GaSbO4 (Pnc2)

This crystal was derived from GaNbO4 (Pnc2) by replacing Nb by Sb.

How was it computed?
VASP relaxed the cell in r2SCAN, with PBE PAW potentials (O, Ga_d, Sb), a 520 eV cutoff, Gaussian smearing of 0.02 eV. That geometry also served for the hybrid HSE06 (VASP). A copy was also relaxed with PBEsol (VASP).

Computing times, on virtual CPUs of a shared Intel Xeon server
Method | k-points | One run
r2SCAN (VASP) | 5×5×4 | not given
PBEsol (VASP) | 5×5×4 | not given
MS2 (GPAW) | 5×5×4 | 3.1 min on 6 CPUs
mBEEF (VASP) | 5×5×4 | not given
HSE06 (VASP) | 3×3×3 | not given
DD-r2SCANH (VASP) | 3×3×3 | not given
One run is the wall time to compute the 12-atom cell from scratch, at fixed geometry with those k-points, plus any analysis of its bands, orbitals and charges, which differs between methods. One run of DD-r2SCANH (VASP) leaves out the run for its permittivity.

Spin-orbit coupling is left out of the properties listed below, though the crystal holds Sb.

What does the calculation predict?
Property | Method and value
Band gap (eV) | r2SCAN gives 2.03, HSE06 gives 3.15, PBEsol gives 1.23
Formation energy (eV/atom) | r2SCAN gives −1.833, PBEsol gives −1.701
Volume per atom (Å³) | r2SCAN gives 10.61, PBEsol gives 10.69
Bulk modulus (GPa) | r2SCAN gives 216, PBEsol gives 198

In r2SCAN the valence edge is mainly O p; the conduction edge is mainly Sb s, O s and Ga s. The hybrid DD-r2SCANH in the program VASP disagrees on the band gap, giving 4.00 eV.

What has been measured?
A sample of this composition has been made, with a cell that fits P42/mnm (quoted by Hiroi, 2015).

What is known of its stability?
At 0 K, PBEsol finds no imaginary vibration at the zone centre.

Where are the atoms?
The crystal is orthorhombic (Pnc2). Its primitive cell in POSCAR format:
GaSbO4
1.0
5.0024 0 0
0 4.5536 0
0 0 5.5914
O Ga Sb
8 2 2
Direct
0.1733 0.2295 0.2846
0.8267 0.7705 0.2846
0.8267 0.7295 0.7846
0.1733 0.2705 0.7846
0.3286 0.7327 0.563
0.6714 0.2673 0.563
0.6714 0.2327 0.063
0.3286 0.7673 0.063
0 0 0.0082
0 0.5 0.5082
0.5 0 0.3317
0.5 0.5 0.8317